Relaxed structures: MgCdZn2Te4

In MgCdZn2Te4, a fraction x of the Te atoms was replaced by Se. Every composition used one cell of 16 atoms with 8 of these sites, and the atoms and the lattice relaxed.

MgCdZn2Te4 (Cm), relaxed in HSE06 (VASP):
{"group": "Cm", "cell": {"a": 7.731, "b": 4.467, "c": 14.901, "beta": 99.99}, "sites": [["Cd", "2a", 0.3744, 0, 0.1228], ["Mg", "2a", 0.3747, 0.5, 0.6245], ["Te", "2a", 0.0638, 0.5, 0.692], ["Te", "2a", 0.0654, 0, 0.1962], ["Te", "2a", 0.3098, 0, 0.9299], ["Te", "2a", 0.3113, 0.5, 0.4338], ["Zn", "2a", 0.1245, 0.5, 0.8737], ["Zn", "2a", 0.1259, 0, 0.3771]]}

MgCdZn2Te4 (Cm), relaxed in PBEsol (VASP):
{"group": "Cm", "cell": {"a": 7.651, "b": 4.423, "c": 14.789, "beta": 99.97}, "sites": [["Cd", "2a", 0.3743, 0, 0.1224], ["Mg", "2a", 0.3745, 0.5, 0.6239], ["Te", "2a", 0.0645, 0.5, 0.6939], ["Te", "2a", 0.0655, 0, 0.1962], ["Te", "2a", 0.31, 0, 0.9302], ["Te", "2a", 0.3108, 0.5, 0.4322], ["Zn", "2a", 0.1248, 0.5, 0.8748], ["Zn", "2a", 0.1255, 0, 0.3764]]}

MgCdZn2Te4 (Cm), relaxed in r2SCAN (VASP):
{"group": "Cm", "cell": {"a": 7.713, "b": 4.454, "c": 14.88, "beta": 99.93}, "sites": [["Cd", "2a", 0.3744, 0, 0.1225], ["Mg", "2a", 0.3752, 0.5, 0.6245], ["Te", "2a", 0.0645, 0.5, 0.6926], ["Te", "2a", 0.0658, 0, 0.1968], ["Te", "2a", 0.31, 0, 0.9297], ["Te", "2a", 0.3106, 0.5, 0.4335], ["Zn", "2a", 0.1246, 0.5, 0.8737], ["Zn", "2a", 0.1249, 0, 0.3769]]}

Mg2Cd2Zn4Te5Se3 (Pm), relaxed in PBEsol (VASP):
{"group": "Pm", "cell": {"a": 7.457, "b": 4.316, "c": 14.374, "beta": 100.14}, "sites": [["Cd", "1a", 0.6404, 0, 0.8867], ["Cd", "1b", 0.1117, 0.5, 0.8711], ["Mg", "1a", 0.1422, 0, 0.3698], ["Mg", "1b", 0.6049, 0.5, 0.3684], ["Se", "1a", 0.4391, 0, 0.3031], ["Se", "1a", 0.6919, 0, 0.0734], ["Se", "1a", 0.9311, 0, 0.805], ["Te", "1a", 0.1872, 0, 0.5671], ["Te", "1b", 0.1895, 0.5, 0.069], ["Te", "1b", 0.4395, 0.5, 0.8087], ["Te", "1b", 0.6894, 0.5, 0.5658], ["Te", "1b", 0.9314, 0.5, 0.306], ["Zn", "1a", 0.388, 0, 0.1269], ["Zn", "1a", 0.8737, 0, 0.6314], ["Zn", "1b", 0.3769, 0.5, 0.6251], ["Zn", "1b", 0.8632, 0.5, 0.1224]]}

Mg2Cd2Zn4Te5Se3 (Pm), relaxed in r2SCAN (VASP):
{"group": "Pm", "cell": {"a": 7.504, "b": 4.343, "c": 14.458, "beta": 100.15}, "sites": [["Cd", "1a", 0.6414, 0, 0.8871], ["Cd", "1b", 0.1107, 0.5, 0.8705], ["Mg", "1a", 0.1417, 0, 0.3698], ["Mg", "1b", 0.6048, 0.5, 0.3675], ["Se", "1a", 0.4388, 0, 0.3045], ["Se", "1a", 0.692, 0, 0.0742], ["Se", "1a", 0.9304, 0, 0.8037], ["Te", "1a", 0.1876, 0, 0.5664], ["Te", "1b", 0.1897, 0.5, 0.0692], ["Te", "1b", 0.4399, 0.5, 0.8089], ["Te", "1b", 0.6882, 0.5, 0.5643], ["Te", "1b", 0.9322, 0.5, 0.307], ["Zn", "1a", 0.3883, 0, 0.128], ["Zn", "1a", 0.8727, 0, 0.6299], ["Zn", "1b", 0.3776, 0.5, 0.6254], ["Zn", "1b", 0.8638, 0.5, 0.1235]]}

Mg2Cd2Zn4Te3Se5 (Pm), relaxed in PBEsol (VASP):
{"group": "Pm", "cell": {"a": 7.309, "b": 4.232, "c": 14.166, "beta": 100.11}, "sites": [["Cd", "1a", 0.6423, 0, 0.8844], ["Cd", "1b", 0.1145, 0.5, 0.8822], ["Mg", "1a", 0.1455, 0, 0.384], ["Mg", "1b", 0.6046, 0.5, 0.3639], ["Se", "1a", 0.1884, 0, 0.5689], ["Se", "1a", 0.4296, 0, 0.3003], ["Se", "1a", 0.6913, 0, 0.0727], ["Se", "1a", 0.9382, 0, 0.8048], ["Se", "1b", 0.19, 0.5, 0.0709], ["Te", "1b", 0.4328, 0.5, 0.8058], ["Te", "1b", 0.6873, 0.5, 0.5635], ["Te", "1b", 0.9395, 0.5, 0.3068], ["Zn", "1a", 0.3717, 0, 0.1226], ["Zn", "1a", 0.8859, 0, 0.6281], ["Zn", "1b", 0.3622, 0.5, 0.6204], ["Zn", "1b", 0.8759, 0.5, 0.1206]]}

Mg2Cd2Zn4Te3Se5 (Pm), relaxed in r2SCAN (VASP):
{"group": "Pm", "cell": {"a": 7.354, "b": 4.256, "c": 14.236, "beta": 100.11}, "sites": [["Cd", "1a", 0.6427, 0, 0.8842], ["Cd", "1b", 0.1149, 0.5, 0.8824], ["Mg", "1a", 0.1457, 0, 0.383], ["Mg", "1b", 0.6055, 0.5, 0.3638], ["Se", "1a", 0.1874, 0, 0.567], ["Se", "1a", 0.4313, 0, 0.302], ["Se", "1a", 0.6909, 0, 0.0731], ["Se", "1a", 0.9385, 0, 0.8042], ["Se", "1b", 0.19, 0.5, 0.0717], ["Te", "1b", 0.4326, 0.5, 0.805], ["Te", "1b", 0.6866, 0.5, 0.5626], ["Te", "1b", 0.9401, 0.5, 0.3079], ["Zn", "1a", 0.3715, 0, 0.1241], ["Zn", "1a", 0.8853, 0, 0.6275], ["Zn", "1b", 0.361, 0.5, 0.6195], ["Zn", "1b", 0.8758, 0.5, 0.1219]]}

MgCdZn2TeSe3 (Pm), relaxed in PBEsol (VASP):
{"group": "Pm", "cell": {"a": 7.238, "b": 4.186, "c": 14.043, "beta": 100.03}, "sites": [["Cd", "1a", 0.6423, 0, 0.8851], ["Cd", "1b", 0.1139, 0.5, 0.8795], ["Mg", "1a", 0.1084, 0, 0.3774], ["Mg", "1b", 0.6468, 0.5, 0.3834], ["Se", "1a", 0.182, 0, 0.5636], ["Se", "1a", 0.6951, 0, 0.0743], ["Se", "1a", 0.935, 0, 0.8012], ["Se", "1b", 0.1852, 0.5, 0.0693], ["Se", "1b", 0.6938, 0.5, 0.569], ["Se", "1b", 0.938, 0.5, 0.3064], ["Te", "1a", 0.4345, 0, 0.3068], ["Te", "1b", 0.4331, 0.5, 0.8003], ["Zn", "1a", 0.3721, 0, 0.1185], ["Zn", "1a", 0.874, 0, 0.6248], ["Zn", "1b", 0.3699, 0.5, 0.612], ["Zn", "1b", 0.8761, 0.5, 0.1285]]}

MgCdZn2TeSe3 (Pm), relaxed in r2SCAN (VASP):
{"group": "Pm", "cell": {"a": 7.28, "b": 4.208, "c": 14.106, "beta": 100.02}, "sites": [["Cd", "1a", 0.6424, 0, 0.885], ["Cd", "1b", 0.1133, 0.5, 0.8795], ["Mg", "1a", 0.1084, 0, 0.3768], ["Mg", "1b", 0.6459, 0.5, 0.383], ["Se", "1a", 0.1818, 0, 0.562], ["Se", "1a", 0.6959, 0, 0.075], ["Se", "1a", 0.9345, 0, 0.8004], ["Se", "1b", 0.1852, 0.5, 0.0699], ["Se", "1b", 0.6936, 0.5, 0.5677], ["Se", "1b", 0.9379, 0.5, 0.3082], ["Te", "1a", 0.4348, 0, 0.3079], ["Te", "1b", 0.4326, 0.5, 0.7999], ["Zn", "1a", 0.3731, 0, 0.1193], ["Zn", "1a", 0.8746, 0, 0.624], ["Zn", "1b", 0.3697, 0.5, 0.6113], ["Zn", "1b", 0.8763, 0.5, 0.1302]]}

MgCdZn2Se4 (Cm), relaxed in HSE06 (VASP):
{"group": "Cm", "cell": {"a": 7.18, "b": 4.145, "c": 13.827, "beta": 99.96}, "sites": [["Cd", "2a", 0.1257, 0.5, 0.8777], ["Mg", "2a", 0.125, 0, 0.3747], ["Se", "2a", 0.1875, 0, 0.564], ["Se", "2a", 0.1914, 0.5, 0.0724], ["Se", "2a", 0.4336, 0.5, 0.8013], ["Se", "2a", 0.4369, 0, 0.3103], ["Zn", "2a", 0.3729, 0.5, 0.6207], ["Zn", "2a", 0.3769, 0, 0.129]]}

MgCdZn2Se4 (Cm), relaxed in r2SCAN (VASP):
{"group": "Cm", "cell": {"a": 7.153, "b": 4.127, "c": 13.799, "beta": 99.93}, "sites": [["Cd", "2a", 0.1259, 0.5, 0.8782], ["Mg", "2a", 0.1247, 0, 0.3748], ["Se", "2a", 0.1882, 0, 0.5641], ["Se", "2a", 0.191, 0.5, 0.0729], ["Se", "2a", 0.4333, 0.5, 0.8003], ["Se", "2a", 0.4363, 0, 0.3098], ["Zn", "2a", 0.3739, 0.5, 0.6206], ["Zn", "2a", 0.3766, 0, 0.1293]]}
